Computed properties of InGaSi (I4mm)

InGaSi was derived from InGaAl (I4mm) by replacing Al by Si.

How was it computed?
The geometry is from r2SCAN (our DFT code, 500 eV cutoff) under symmetry constraints. Values from PBEsol (our DFT code) follow a separate relaxation.

Computing times, on virtual CPUs of a shared AMD EPYC server
Method | k-points | One run
r2SCAN (our DFT code) | 12×12×12 | 67 s on 1 CPU
PBEsol (our DFT code) | 12×12×12 | 38 s on 1 CPU
r2SCAN+SOC (our DFT code) | 12×12×12 | 2.2 min on 1 CPU
HSE06 (our DFT code) | 10×10×10 | 83 s on 4 CPUs
HSE03 (our DFT code) | 10×10×10 | 64 s on 4 CPUs
One run is the wall time to compute the 3-atom cell from scratch, at fixed geometry with those k-points, plus any analysis of its bands, orbitals and charges, which differs between methods.

A machine-learned potential finds that this structure, once disturbed, distorts and gains at least 80 meV per atom. The plasma energy is the unscreened one, from the bands' slopes on the Fermi surface, which was sampled on a fine grid of its own, and not on the k-mesh. It is not the plasmon's energy, which is shifted by transitions between bands. Among metals that have been measured, Drude fits to optical data mostly come within 10% of such values for simple and noble metals. They are up to about 40% lower for transition metals and their compounds, and lower still for strongly correlated ones. The mean over directions is a root mean square, and can be far from the value in any one direction: here the values in the basal plane and along c differ by a factor of up to 1.6. The product ρλ of resistivity and mean free path follows from the Fermi surface alone, which was sampled on a fine grid of its own, and not on the k-mesh. It assumes one mean free path λ for all electrons, and gives neither ρ nor λ by itself. The smaller it is, the less resistivity a thin film's or wire's surfaces add. As a guide to real films it is rough: among metals that have been measured, fits to resistivity against thickness match it for some, and are larger for most, at times tenfold. The mean over directions is a harmonic one, and can be far from the value in any one direction: here the values in the basal plane and along c differ by a factor of up to 2.1.

What does the calculation predict?
Formation energy (eV/atom): r2SCAN gives 0.382, PBEsol gives 0.239
Volume per atom (Å³): r2SCAN gives 19.89, PBEsol gives 19.42
Drude plasma energy (mean over directions), in eV: r2SCAN gives 10.36, PBEsol gives 10.62
Resistivity times mean free path, ρλ (mean over directions), in 10⁻¹⁶ Ω m²: r2SCAN gives 6.88, PBEsol gives 6.16

It has no band gap in r2SCAN. It has none in HSE06 or HSE03 either. GAM in the program VASP disagrees on the volume per atom, giving 17.78 Å³.

What is known of its stability?
At 0 K, the machine-learned potential PET-OMat-S finds almost no stiffness against one strain. In r2SCAN it is unstable against its elements.

Where are the atoms?
{"space_group": "I4mm (No. 107)", "abc_angstrom": [3.214, 3.214, 11.554], "angles": [90, 90, 90], "sites": [["Si", "2a", 0, 0, 0.3173], ["Ga", "2a", 0, 0, 0.6892], ["In", "2a", 0, 0, 0.9961]]}